Relaxed structures: YPdGe2

In YPdGe2, one Y atom in 8 was replaced by Zr or Hf. All runs used one cell of 32 atoms, in which the atoms and the lattice relaxed.

YPdGe2 (P21/m), relaxed in r2SCAN:
{"group": "P2_1/m", "cell": {"a": 4.016, "b": 4.286, "c": 9.226, "beta": 102.54}, "sites": [["Ge", "2e", 0.2552, 0.75, 0.5098], ["Ge", "2e", 0.4644, 0.25, 0.9311], ["Pd", "2e", 0.331, 0.25, 0.6628], ["Y", "2e", 0.1015, 0.25, 0.2032]]}

YPdGe2 (P21/m), relaxed in PBEsol:
{"group": "P2_1/m", "cell": {"a": 3.952, "b": 4.266, "c": 9.2, "beta": 102.38}, "sites": [["Ge", "2e", 0.2562, 0.75, 0.5111], ["Ge", "2e", 0.4663, 0.25, 0.9313], ["Pd", "2e", 0.3312, 0.25, 0.664], ["Y", "2e", 0.1008, 0.25, 0.2024]]}

YPdGe2 (P21/m), relaxed in HSE06:
{"group": "P2_1/m", "cell": {"a": 3.976, "b": 4.223, "c": 9.383, "beta": 102.19}, "sites": [["Ge", "2e", 0.2542, 0.75, 0.5086], ["Ge", "2e", 0.464, 0.25, 0.9302], ["Pd", "2e", 0.3332, 0.25, 0.6664], ["Y", "2e", 0.1001, 0.25, 0.2002]]}

Zr substituting for Y in YPdGe2 (P21/m), 1 in 8, relaxed in r2SCAN:
32
Lattice="0 0 8.4515 7.9317 0.002 -4.2257 1.9852 9.1319 -4.2257" pbc="T T T"
Pd 7.904 6.055 -5.282
Ge 7.891 8.481 -5.282
Ge 7.935 4.601 -3.168
Y 1.983 7.344 -3.159
Y 5.955 7.296 -3.157
Ge 5.918 0.651 -3.147
Pd 5.885 3.057 -3.112
Ge 3.964 4.69 -3.146
Zr 3.964 1.566 -1.056
Y 7.932 1.851 -1.056
Ge 2.018 4.524 -1.056
Ge 5.924 4.521 -1.056
Pd 7.971 6.066 -1.056
Pd 3.969 6.154 -1.056
Ge 7.939 8.501 -1.056
Ge 3.97 8.558 -1.056
Ge 2.006 0.663 1.024
Ge 5.918 0.651 1.034
Pd 2.049 3.061 0.996
Pd 5.885 3.057 0.999
Ge 3.964 4.69 1.033
Y 1.983 7.344 1.047
Y 5.955 7.296 1.044
Ge 7.935 4.601 1.055
Y 3.968 1.835 3.169
Y 7.928 1.846 3.169
Ge 1.996 4.443 3.169
Ge 5.932 4.448 3.169
Pd 3.953 6.078 3.169
Ge 4.022 8.49 3.169
Ge 2.006 0.663 5.315
Pd 2.049 3.061 5.342

Zr substituting for Y in YPdGe2 (P21/m), 1 in 8, relaxed in PBEsol:
32
Lattice="0 0 8.4466 7.7867 0.003 -4.2233 1.9502 9.0903 -4.2233" pbc="T T T"
Pd 7.769 6.031 -5.279
Ge 7.756 8.447 -5.279
Ge 7.788 4.597 -3.166
Ge 3.892 4.695 -3.151
Y 1.947 7.313 -3.16
Y 5.847 7.273 -3.16
Ge 5.815 0.641 -3.148
Pd 5.772 3.034 -3.121
Zr 3.894 1.596 -1.056
Y 7.783 1.843 -1.056
Ge 1.989 4.467 -1.056
Ge 5.808 4.468 -1.056
Pd 7.818 6.04 -1.056
Pd 3.895 6.126 -1.056
Ge 3.903 8.517 -1.056
Ge 7.786 8.461 -1.056
Ge 5.815 0.641 1.036
Ge 1.968 0.654 1.028
Pd 2.014 3.039 1.008
Pd 5.772 3.034 1.009
Ge 3.892 4.695 1.039
Y 1.947 7.313 1.049
Y 5.847 7.273 1.049
Ge 7.788 4.597 1.054
Y 3.896 1.818 3.167
Y 7.788 1.838 3.167
Ge 1.964 4.41 3.167
Ge 5.826 4.411 3.167
Pd 3.89 6.066 3.167
Ge 3.94 8.465 3.167
Ge 1.968 0.654 5.307
Pd 2.014 3.039 5.327

Zr substituting for Y in YPdGe2 (P21/m), 1 in 8, relaxed in HSE06:
32
Lattice="0 0 8.3895 7.8891 0.0013 -4.1948 1.9737 9.2013 -4.1948" pbc="T T T"
Pd 7.858 6.121 -5.243
Ge 7.845 8.545 -5.243
Ge 5.884 0.659 -3.123
Pd 5.85 3.062 -3.083
Ge 7.891 4.63 -3.145
Ge 3.943 4.717 -3.125
Y 1.972 7.408 -3.135
Y 5.922 7.355 -3.132
Zr 3.943 1.573 -1.049
Y 7.893 1.855 -1.049
Ge 2 4.563 -1.049
Ge 5.898 4.56 -1.049
Pd 7.934 6.131 -1.049
Pd 3.946 6.209 -1.049
Ge 3.947 8.616 -1.049
Ge 7.898 8.566 -1.049
Ge 1.997 0.671 1.017
Ge 5.884 0.659 1.026
Pd 2.04 3.068 0.985
Pd 5.85 3.062 0.986
Ge 7.891 4.63 1.048
Ge 3.943 4.717 1.028
Y 1.972 7.408 1.038
Y 5.922 7.355 1.034
Y 3.946 1.842 3.146
Y 7.881 1.852 3.146
Ge 1.987 4.481 3.146
Ge 5.897 4.485 3.146
Pd 3.931 6.143 3.146
Ge 4.003 8.554 3.146
Ge 1.997 0.671 5.276
Pd 2.04 3.068 5.307

Hf substituting for Y in YPdGe2 (P21/m), 1 in 8, relaxed in r2SCAN:
32
Lattice="0 0 8.448 7.9 0.0032 -4.224 1.9788 9.1517 -4.224" pbc="T T T"
Pd 7.856 6.066 -5.28
Ge 7.848 8.493 -5.28
Ge 7.904 4.595 -3.165
Y 1.975 7.372 -3.155
Ge 5.892 0.649 -3.14
Pd 5.831 3.051 -3.081
Ge 3.948 4.725 -3.145
Y 5.934 7.313 -3.146
Hf 3.949 1.549 -1.056
Y 7.904 1.862 -1.056
Ge 2.008 4.556 -1.056
Ge 5.904 4.558 -1.056
Pd 7.96 6.083 -1.056
Pd 3.949 6.189 -1.056
Ge 7.913 8.523 -1.056
Ge 3.953 8.591 -1.056
Ge 5.892 0.649 1.028
Ge 2.004 0.662 1.016
Pd 2.072 3.056 0.968
Pd 5.831 3.051 0.969
Ge 3.948 4.725 1.033
Y 5.934 7.313 1.035
Y 1.975 7.372 1.043
Ge 7.904 4.595 1.053
Y 3.954 1.832 3.168
Y 7.894 1.856 3.168
Ge 1.995 4.433 3.168
Ge 5.902 4.437 3.168
Pd 3.939 6.097 3.168
Ge 4.015 8.507 3.168
Ge 2.004 0.662 5.32
Pd 2.072 3.056 5.368

Hf substituting for Y in YPdGe2 (P21/m), 1 in 8, relaxed in PBEsol:
32
Lattice="0 0 8.4401 7.7596 0.0033 -4.22 1.9437 9.1115 -4.22" pbc="T T T"
Pd 7.722 6.045 -5.275
Ge 7.719 8.462 -5.275
Ge 7.762 4.591 -3.163
Y 1.939 7.34 -3.155
Ge 5.791 0.639 -3.142
Pd 5.724 3.029 -3.091
Ge 3.879 4.728 -3.149
Y 5.829 7.291 -3.148
Hf 3.88 1.587 -1.055
Y 7.757 1.851 -1.055
Ge 1.976 4.5 -1.055
Ge 5.793 4.506 -1.055
Pd 7.813 6.056 -1.055
Pd 3.876 6.158 -1.055
Ge 3.89 8.548 -1.055
Ge 7.767 8.482 -1.055
Ge 5.791 0.639 1.031
Ge 1.961 0.653 1.022
Pd 2.037 3.035 0.982
Pd 5.724 3.029 0.981
Ge 3.879 4.728 1.039
Y 1.939 7.34 1.045
Y 5.829 7.291 1.038
Ge 7.762 4.591 1.053
Y 3.883 1.812 3.165
Y 7.758 1.846 3.165
Ge 1.965 4.401 3.165
Ge 5.797 4.402 3.165
Pd 3.875 6.087 3.165
Ge 3.938 8.483 3.165
Ge 1.961 0.653 5.308
Pd 2.037 3.035 5.348

Hf substituting for Y in YPdGe2 (P21/m), 1 in 8, relaxed in HSE06:
32
Lattice="0 0 8.4032 7.8622 0.0024 -4.2016 1.9683 9.2063 -4.2016" pbc="T T T"
Pd 7.818 6.122 -5.252
Ge 7.815 8.547 -5.252
Ge 5.86 0.653 -3.125
Pd 5.805 3.054 -3.064
Ge 7.865 4.622 -3.15
Ge 3.93 4.744 -3.131
Y 1.967 7.419 -3.138
Y 5.905 7.359 -3.131
Hf 3.928 1.578 -1.05
Y 7.867 1.864 -1.05
Ge 1.993 4.58 -1.05
Ge 5.879 4.582 -1.05
Pd 7.924 6.135 -1.05
Pd 3.929 6.229 -1.05
Ge 3.941 8.634 -1.05
Ge 7.876 8.573 -1.05
Ge 1.987 0.666 1.015
Ge 5.86 0.653 1.025
Pd 2.061 3.059 0.962
Pd 5.805 3.054 0.963
Ge 7.865 4.622 1.049
Ge 3.93 4.744 1.031
Y 1.967 7.419 1.037
Y 5.905 7.359 1.03
Y 3.933 1.838 3.151
Y 7.851 1.861 3.151
Ge 1.987 4.464 3.151
Ge 5.873 4.47 3.151
Pd 3.917 6.152 3.151
Ge 4 8.561 3.151
Ge 1.987 0.666 5.288
Pd 2.061 3.059 5.34
